PbVP2O8 (C2/c)

The starting structure is that of PbTiP2O8 (C2/c), with Ti replaced by V.

Method
VASP relaxed the atoms and the lattice in PBE+U, with PBE PAW potentials (O, P, V_pv, Pb_d), a 520 eV cutoff, Gaussian smearing of 0.05 eV, U = 3.25 eV on V d and 5×5×3 k-points along the computed cell's own vectors. r2SCAN was run once at that geometry, with no U, from the same starting spins. The spins are collinear and spin–orbit coupling is left out, so no moment has an orbital part. An atom's moment is the part within a sphere round it, so the atoms' moments needn't add up to the cell's. In a test, such moments on V to Ni lay typically 0.2 to 0.4 μB from measured ordered moments. In a test, a search of spin orders like the one below ended with antiparallel spins for three in four known antiferromagnets, and with parallel ones for seven in eight ferromagnets.

Computing times, on virtual CPUs of a shared server
Method | k-points | Work | Runs | Total CPU time
PBE+U (VASP) | 5×5×3 | 1 cell of 24 atoms, relaxed | 3 | 3.1 h
r2SCAN (VASP) | 5×5×3 | 1 cell of 24 atoms, fixed geometry | 1 | 2 h
A total includes any relaxation, mostly from another method's geometry, and further runs for band edges, spin states, other properties or references, whose cells and meshes can differ.

The PBE+U formation energy is against the pure elements, each relaxed by the same method but with no U on V. It includes the fitted corrections of Wang et al. (2021) that the Materials Project uses: −0.687 eV for each O and −1.700 eV for each V. In a test on known compounds, such values lay typically 0.05 eV per atom from measured enthalpies, and over 0.18 in one case of ten. It doesn't show whether the crystal is stable against other compounds.

Structure
The crystal is monoclinic, C2/c (No. 15), with a = 16.854 Å, b = 5.224 Å, c = 8.240 Å, β = 115.6°. These and the sites are of the conventional cell, and the computed one has 24 atoms.

Element | Site | Position | Spin moment in PBE+U (μB) | Spin moment in r2SCAN (μB)
O | 8f | 0.3320, 0.0470, 0.5990 | 0.00 | 0.01
O | 8f | 0.0519, 0.2877, 0.1110 | 0.00 | 0.00
O | 8f | 0.3526, 0.4704, 0.1529 | −0.01 | 0.00
O | 8f | 0.2157, 0.2302, 0.1852 | −0.03 | −0.04
P | 8f | 0.1445, 0.2358, 0.2584 | 0.00 | 0.00
V | 4c | 1/4, 1/4, 0 | 1.03 | 1.01
Pb | 4e | 0, 0.6621, 1/4 | 0.00 | 0.00

Results
Net spin moment of the 24-atom cell: PBE+U gives 2.00 μB, r2SCAN gives 2.00 μB
Formation energy: PBE+U gives −2.557 eV/atom
Volume: PBE+U gives 13.63 Å³ per atom

In PBE+U the state given has parallel spins, and a gap at the computed k-points. Its spins started with sizes of 3 μB on V. The crystal was first relaxed from a start with parallel spins, and one other pattern of signs was then tried at that geometry. The first state is the one given. The other had antiparallel spins that cancel, and lay within 1 meV per atom of V of it, above or below. So small a difference leaves the true order open. The relaxation kept the symmetry of the atoms and their starting spins. Any distortions of under 0.02 Å were then averaged out.